Relaxed structures: GaAlN2

In GaAlN2, one Al atom in 9 was replaced by Mg, Ge or Sn. All runs used one cell of 36 atoms, in which the atoms and the lattice relaxed.

Mg substituting for Al in GaAlN2 (P3m1), 1 in 9, spin-polarized, relaxed in PBEsol (VASP):
{"group": "R3m", "cell": {"a": 9.487, "c": 15.307}, "sites": [["Al", "3a", 0, 0, 0.0011], ["Al", "3a", 0, 0, 0.6668], ["Al", "18c", 0.0014, 0.3343, 0.3338], ["Ga", "9b", 0.1094, 0.5547, 0.1654], ["Ga", "9b", 0.1106, 0.5553, 0.8317], ["Ga", "9b", 0.111, 0.5555, 0.499], ["Mg", "3a", 0, 0, 0.3344], ["N", "3a", 0, 0, 0.2], ["N", "3a", 0, 0, 0.5417], ["N", "3a", 0, 0, 0.8758], ["N", "9b", 0.0958, 0.5479, 0.0403], ["N", "9b", 0.1099, 0.555, 0.7029], ["N", "9b", 0.1111, 0.2222, 0.7042], ["N", "18c", 0.0007, 0.3338, 0.8759]]}

Ge substituting for Al in GaAlN2 (P3m1), 1 in 9, relaxed in PBEsol (VASP):
{"group": "R3m", "cell": {"a": 9.477, "c": 15.392}, "sites": [["Al", "3a", 0, 0, 0.3333], ["Al", "3a", 0, 0, 0.6662], ["Al", "18c", 0.0018, 0.3338, 0.3327], ["Ga", "9b", 0.1087, 0.5544, 0.498], ["Ga", "9b", 0.1106, 0.5553, 0.8344], ["Ga", "9b", 0.111, 0.222, 0.499], ["Ge", "3a", 0, 0, 0.999], ["N", "3a", 0, 0, 0.2094], ["N", "3a", 0, 0, 0.5425], ["N", "3a", 0, 0, 0.8738], ["N", "9b", 0.1087, 0.5544, 0.7053], ["N", "9b", 0.1106, 0.5553, 0.3704], ["N", "9b", 0.111, 0.2221, 0.3708], ["N", "18c", 0.0007, 0.334, 0.5426]]}

Sn substituting for Al in GaAlN2 (P3m1), 1 in 9, relaxed in PBEsol (VASP):
{"group": "R3m", "cell": {"a": 9.524, "c": 15.473}, "sites": [["Al", "3a", 0, 0, 0.0002], ["Al", "3a", 0, 0, 0.6674], ["Al", "18c", 0.0006, 0.3367, 0.3329], ["Ga", "9b", 0.1062, 0.5531, 0.8287], ["Ga", "9b", 0.1082, 0.5541, 0.1694], ["Ga", "9b", 0.1108, 0.5554, 0.4994], ["N", "3a", 0, 0, 0.193], ["N", "3a", 0, 0, 0.5428], ["N", "3a", 0, 0, 0.876], ["N", "9b", 0.0905, 0.5453, 0.0432], ["N", "9b", 0.1088, 0.5544, 0.702], ["N", "9b", 0.1111, 0.5556, 0.3712], ["N", "18c", 0.0018, 0.3351, 0.8766], ["Sn", "3a", 0, 0, 0.3307]]}
